Computed properties of CsNa2InCl6 (R3)

This crystal was modelled from CsK2InCl6 (R3) by replacing K by Na.

How was it computed?
We optimised the atoms and lattice with plane-wave HSE06 in our DFT code, keeping the symmetry. For comparison we relaxed it with r2SCAN (our DFT code) and r2SCAN+rVV10+SOC (our DFT code).

Computing times, on virtual CPUs of a shared AMD EPYC server
Method | k-points | One run
HSE06 (our DFT code) | 4×4×4 | 79 s on 2 CPUs
r2SCAN (our DFT code) | 4×4×4 | 49 s on 1 CPU
r2SCAN+rVV10+SOC (our DFT code) | 4×4×4 | 38 s on 2 CPUs
B3PW91 (VASP) | 2×2×2 | not given
One run is the wall time to compute the 10-atom cell from scratch, at fixed geometry with those k-points, plus any analysis of its bands, orbitals and charges, which differs between methods. Semilocal runs correct the energies, forces and stresses of B3PW91 (VASP) for a coarse k-mesh, and a single run's time leaves them out.

Where are the atoms?
The crystal is trigonal (R3). Its primitive cell in fractional coordinates:
a, b, c = 7.798, 7.798, 7.798 Å; α, β, γ = 55°, 55°, 55°
Cl 0.2584 0.5353 0.8534
Cl 0.5353 0.8534 0.2584
Cl 0.8534 0.2584 0.5353
Cl 0.4909 0.0906 0.6125
Cl 0.0906 0.6125 0.4909
Cl 0.6125 0.4909 0.0906
Na 0.8084 0.8084 0.8084
Na 0.2882 0.2882 0.2882
In 0.4803 0.4803 0.4803
Cs 0.0163 0.0163 0.0163

Cs has 3 Cl at 3.31 Å; Na has 6 Cl at 2.75 to 2.99 Å; In has 6 Cl at 2.54 to 2.55 Å.

What does the calculation predict?
Property | HSE06 | r2SCAN | r2SCAN+rVV10+SOC
Band gap (eV) | 5.03 | 4.15 | 4.07
Formation energy (eV/atom) | −1.700 | −1.851 | −1.905
Volume per atom (Å³) | 29.63 | 28.70 | 27.70
Harmonic-mean electron mass (m_e) | n/a | 0.820 | 0.780

In HSE06 the gap is indirect. TASK in the program GPAW has no result, as it didn't converge within the allowed steps.

What is known of its stability?
At 0 K, HSE06 finds no imaginary vibration at the zone centre.